Relaxed structures: SnB2O3F2

In SnB2O3F2, every F atom was replaced by H, Cl or Br. Each began in the structure of SnB2O3F2, and the atoms and the lattice relaxed within its symmetry.

SnB2O3F2 (P31m), relaxed in SCAN+rVV10 (VASP):
{"group": "P31m", "cell": {"a": 4.49, "c": 4.646}, "sites": [["B", "2b", "1/3", "2/3", 0.4271], ["F", "2b", "1/3", "2/3", 0.7357], ["O", "3c", 0, 0.392, 0.324], ["Sn", "1a", 0, 0, 0.0107]]}

SnB2O3F2 (P31m), relaxed in vdW-DF2 (SIESTA):
{"group": "P31m", "cell": {"a": 4.601, "c": 4.813}, "sites": [["B", "2b", "1/3", "2/3", 0.4259], ["F", "2b", "1/3", "2/3", 0.7385], ["O", "3c", 0, 0.3954, 0.3282], ["Sn", "1a", 0, 0, 0.9946]]}

SnB2O3H2 (P31m), relaxed in rVV10 (our DFT code):
{"group": "P31m", "cell": {"a": 4.518, "c": 4.566}, "sites": [["B", "2b", "1/3", "2/3", 0.4418], ["H", "2b", "1/3", "2/3", 0.7135], ["O", "3c", 0, 0.3919, 0.3269], ["Sn", "1a", 0, 0, 0.0167]]}

SnB2O3H2 (P31m), relaxed in SCAN+rVV10 (VASP):
{"group": "P31m", "cell": {"a": 4.451, "c": 4.487}, "sites": [["B", "2b", "1/3", "2/3", 0.4412], ["H", "2b", "1/3", "2/3", 0.7168], ["O", "3c", 0, 0.3876, 0.3258], ["Sn", "1a", 0, 0, 0.0148]]}

SnB2O3Cl2 (P31m), relaxed in rVV10 (our DFT code):
{"group": "P31m", "cell": {"a": 4.797, "c": 5.409}, "sites": [["B", "2b", "1/3", "2/3", 0.3954], ["Cl", "2b", "1/3", "2/3", 0.7658], ["O", "3c", 0, 0.4316, 0.3176], ["Sn", "1a", 0, 0, 0.0329]]}

SnB2O3Cl2 (P31m), relaxed in SCAN+rVV10 (VASP):
{"group": "P31m", "cell": {"a": 4.755, "c": 5.304}, "sites": [["B", "2b", "1/3", "2/3", 0.3975], ["Cl", "2b", "1/3", "2/3", 0.7621], ["O", "3c", 0, 0.431, 0.3144], ["Sn", "1a", 0, 0, 0.0458]]}

SnB2O3Br2 (P31m), unstable to distortion according to a learned potential, relaxed in rVV10 (our DFT code):
{"group": "P31m", "cell": {"a": 4.89, "c": 6.534}, "sites": [["B", "2b", "1/3", "2/3", 0.3464], ["Br", "2b", "1/3", "2/3", 0.8157], ["O", "3c", 0, 0.538, 0.3371], ["Sn", "1a", 0, 0, 0.9727]]}

SnB2O3Br2 (P31m), unstable to distortion according to a learned potential, relaxed in SCAN+rVV10 (VASP):
{"group": "P31m", "cell": {"a": 4.847, "c": 6.412}, "sites": [["B", "2b", "1/3", "2/3", 0.344], ["Br", "2b", "1/3", "2/3", 0.82], ["O", "3c", 0, 0.5294, 0.3362], ["Sn", "1a", 0, 0, 0.9714]]}

SnB2O3Br2 (P31m), unstable to distortion according to a learned potential, relaxed in vdW-DF2 (SIESTA):
{"group": "P31m", "cell": {"a": 4.974, "c": 6.832}, "sites": [["B", "2b", "1/3", "2/3", 0.3501], ["Br", "2b", "1/3", "2/3", 0.8089], ["O", "3c", 0, 0.5382, 0.3396], ["Sn", "1a", 0, 0, 0.9712]]}

SnB2O3H2 (P31m), held on the lattice of SnB2O3F2, relaxed in r2SCAN+rVV10 (our DFT code):
{"group": "P31m", "cell": {"a": 4.497, "c": 4.669}, "sites": [["B", "2b", "1/3", "2/3", 0.4402], ["H", "2b", "1/3", "2/3", 0.704], ["O", "3c", 0, 0.392, 0.3267], ["Sn", "1a", 0, 0, 0.0396]]}

SnB2O3H2 (P31m), held on the lattice of SnB2O3F2, relaxed in rVV10 (our DFT code):
{"group": "P31m", "cell": {"a": 4.547, "c": 4.741}, "sites": [["B", "2b", "1/3", "2/3", 0.441], ["H", "2b", "1/3", "2/3", 0.702], ["O", "3c", 0, 0.395, 0.3286], ["Sn", "1a", 0, 0, 0.0361]]}

SnB2O3H2 (P31m), held on the lattice of SnB2O3F2, relaxed in SCAN+rVV10 (VASP):
{"group": "P31m", "cell": {"a": 4.49, "c": 4.646}, "sites": [["B", "2b", "1/3", "2/3", 0.4407], ["H", "2b", "1/3", "2/3", 0.706], ["O", "3c", 0, 0.3913, 0.3272], ["Sn", "1a", 0, 0, 0.0332]]}
